Relaxed structures: Zr4NiC3

In Zr4NiC3, one C atom in 18 (site 1 of 2) was replaced by P or Cl. All runs used one cell of 48 atoms, in which the atoms and the lattice relaxed.

Zr4NiC3 (P63/mmc), relaxed in r2SCAN:
{"group": "P6_3/mmc", "cell": {"a": 3.341, "c": 23.5}, "sites": [["C", "2a", 0, 0, 0], ["C", "4f", "1/3", "2/3", 0.6178], ["Ni", "2c", "1/3", "2/3", 0.25], ["Zr", "4e", 0, 0, 0.1696], ["Zr", "4f", "1/3", "2/3", 0.056]]}

Zr4NiC3 (P63/mmc), relaxed in PBEsol:
{"group": "P6_3/mmc", "cell": {"a": 3.312, "c": 23.315}, "sites": [["C", "2a", 0, 0, 0], ["C", "4f", "1/3", "2/3", 0.6177], ["Ni", "2c", "1/3", "2/3", 0.25], ["Zr", "4e", 0, 0, 0.1694], ["Zr", "4f", "1/3", "2/3", 0.056]]}

Zr4NiC3 (P63/mmc), relaxed in r2SCAN+rVV10:
{"group": "P6_3/mmc", "cell": {"a": 3.334, "c": 23.44}, "sites": [["C", "2a", 0, 0, 0], ["C", "4f", "1/3", "2/3", 0.1179], ["Ni", "2d", "1/3", "2/3", 0.75], ["Zr", "4e", 0, 0, 0.1699], ["Zr", "4f", "1/3", "2/3", 0.5561]]}

Zr4NiC3 (P63/mmc), relaxed in HSE06:
{"group": "P6_3/mmc", "cell": {"a": 3.327, "c": 23.413}, "sites": [["C", "2a", 0, 0, 0], ["C", "4f", "1/3", "2/3", 0.1179], ["Ni", "2d", "1/3", "2/3", 0.75], ["Zr", "4e", 0, 0, 0.169], ["Zr", "4f", "1/3", "2/3", 0.5558]]}

P substituting for C (site 1 of 2) in Zr4NiC3 (P63/mmc), 1 in 18, relaxed in r2SCAN:
{"group": "P-31m", "cell": {"a": 5.829, "c": 23.532}, "sites": [["C", "1b", 0, 0, 0.5], ["C", "2c", "1/3", "2/3", 0], ["C", "2d", "1/3", "2/3", 0.5], ["C", "6k", 0, 0.3337, 0.8796], ["C", "6k", 0, 0.3339, 0.6173], ["Ni", "6k", 0, 0.3257, 0.2515], ["P", "1a", 0, 0, 0], ["Zr", "2e", 0, 0, 0.1711], ["Zr", "2e", 0, 0, 0.3318], ["Zr", "4h", "1/3", "2/3", 0.1733], ["Zr", "4h", "1/3", "2/3", 0.331], ["Zr", "6k", 0, 0.3335, 0.4443], ["Zr", "6k", 0, 0.3523, 0.0598]]}

P substituting for C (site 1 of 2) in Zr4NiC3 (P63/mmc), 1 in 18, relaxed in PBEsol:
{"group": "P-31m", "cell": {"a": 5.777, "c": 23.351}, "sites": [["C", "1b", 0, 0, 0.5], ["C", "2c", "1/3", "2/3", 0], ["C", "2d", "1/3", "2/3", 0.5], ["C", "6k", 0, 0.3332, 0.8797], ["C", "6k", 0, 0.3338, 0.6171], ["Ni", "6k", 0, 0.3267, 0.2515], ["P", "1a", 0, 0, 0], ["Zr", "2e", 0, 0, 0.171], ["Zr", "2e", 0, 0, 0.332], ["Zr", "4h", "1/3", "2/3", 0.1728], ["Zr", "4h", "1/3", "2/3", 0.3313], ["Zr", "6k", 0, 0.3335, 0.4443], ["Zr", "6k", 0, 0.352, 0.0597]]}

P substituting for C (site 1 of 2) in Zr4NiC3 (P63/mmc), 1 in 18, relaxed in r2SCAN+rVV10:
{"group": "P-31m", "cell": {"a": 5.817, "c": 23.474}, "sites": [["C", "1b", 0, 0, 0.5], ["C", "2c", "1/3", "2/3", 0], ["C", "2d", "1/3", "2/3", 0.5], ["C", "6k", 0, 0.3336, 0.8796], ["C", "6k", 0, 0.3339, 0.6173], ["Ni", "6k", 0, 0.3253, 0.2515], ["P", "1a", 0, 0, 0], ["Zr", "2e", 0, 0, 0.1713], ["Zr", "2e", 0, 0, 0.3317], ["Zr", "4h", "1/3", "2/3", 0.1735], ["Zr", "4h", "1/3", "2/3", 0.3308], ["Zr", "6k", 0, 0.3335, 0.4442], ["Zr", "6k", 0, 0.3522, 0.0599]]}

P substituting for C (site 1 of 2) in Zr4NiC3 (P63/mmc), 1 in 18, relaxed in HSE06:
{"group": "P-31m", "cell": {"a": 5.806, "c": 23.428}, "sites": [["C", "1b", 0, 0, 0.5], ["C", "2c", "1/3", "2/3", 0], ["C", "2d", "1/3", "2/3", 0.5], ["C", "6k", 0, 0.3336, 0.8796], ["C", "6k", 0, 0.3338, 0.6175], ["Ni", "6k", 0, 0.3264, 0.2514], ["P", "1a", 0, 0, 0], ["Zr", "2e", 0, 0, 0.1707], ["Zr", "2e", 0, 0, 0.3322], ["Zr", "4h", "1/3", "2/3", 0.1727], ["Zr", "4h", "1/3", "2/3", 0.3315], ["Zr", "6k", 0, 0.3335, 0.4444], ["Zr", "6k", 0, 0.3526, 0.0596]]}

Cl substituting for C (site 1 of 2) in Zr4NiC3 (P63/mmc), 1 in 18, relaxed in r2SCAN:
{"group": "P-31m", "cell": {"a": 5.82, "c": 23.598}, "sites": [["C", "1b", 0, 0, 0.5], ["C", "2c", "1/3", "2/3", 0], ["C", "2d", "1/3", "2/3", 0.5], ["C", "6k", 0, 0.3298, 0.8816], ["C", "6k", 0, 0.3339, 0.617], ["Cl", "1a", 0, 0, 0], ["Ni", "6k", 0, 0.3243, 0.2516], ["Zr", "2e", 0, 0, 0.1715], ["Zr", "2e", 0, 0, 0.3322], ["Zr", "4h", "1/3", "2/3", 0.175], ["Zr", "4h", "1/3", "2/3", 0.3312], ["Zr", "6k", 0, 0.3335, 0.4444], ["Zr", "6k", 0, 0.3618, 0.0631]]}

Cl substituting for C (site 1 of 2) in Zr4NiC3 (P63/mmc), 1 in 18, relaxed in PBEsol:
{"group": "P-31m", "cell": {"a": 5.763, "c": 23.425}, "sites": [["C", "1b", 0, 0, 0.5], ["C", "2c", "1/3", "2/3", 0], ["C", "2d", "1/3", "2/3", 0.5], ["C", "6k", 0, 0.3299, 0.8813], ["C", "6k", 0, 0.3338, 0.6168], ["Cl", "1a", 0, 0, 0], ["Ni", "6k", 0, 0.3263, 0.2518], ["Zr", "2e", 0, 0, 0.1715], ["Zr", "2e", 0, 0, 0.3324], ["Zr", "4h", "1/3", "2/3", 0.1741], ["Zr", "4h", "1/3", "2/3", 0.3315], ["Zr", "6k", 0, 0.3335, 0.4445], ["Zr", "6k", 0, 0.3592, 0.0625]]}

Cl substituting for C (site 1 of 2) in Zr4NiC3 (P63/mmc), 1 in 18, relaxed in r2SCAN+rVV10:
{"group": "P-31m", "cell": {"a": 5.806, "c": 23.54}, "sites": [["C", "1b", 0, 0, 0.5], ["C", "2c", "1/3", "2/3", 0], ["C", "2d", "1/3", "2/3", 0.5], ["C", "6k", 0, 0.3298, 0.8815], ["C", "6k", 0, 0.334, 0.6171], ["Cl", "1a", 0, 0, 0], ["Ni", "6k", 0, 0.3236, 0.2516], ["Zr", "2e", 0, 0, 0.1716], ["Zr", "2e", 0, 0, 0.3321], ["Zr", "4h", "1/3", "2/3", 0.1751], ["Zr", "4h", "1/3", "2/3", 0.3309], ["Zr", "6k", 0, 0.3336, 0.4443], ["Zr", "6k", 0, 0.3612, 0.063]]}

Cl substituting for C (site 1 of 2) in Zr4NiC3 (P63/mmc), 1 in 18, relaxed in HSE06:
{"group": "P-31m", "cell": {"a": 5.795, "c": 23.497}, "sites": [["C", "1b", 0, 0, 0.5], ["C", "2c", "1/3", "2/3", 0], ["C", "2d", "1/3", "2/3", 0.5], ["C", "6k", 0, 0.3296, 0.8815], ["C", "6k", 0, 0.3338, 0.6172], ["Cl", "1a", 0, 0, 0], ["Ni", "6k", 0, 0.3255, 0.2516], ["Zr", "2e", 0, 0, 0.1712], ["Zr", "2e", 0, 0, 0.3326], ["Zr", "4h", "1/3", "2/3", 0.1743], ["Zr", "4h", "1/3", "2/3", 0.3318], ["Zr", "6k", 0, 0.3335, 0.4446], ["Zr", "6k", 0, 0.3617, 0.063]]}
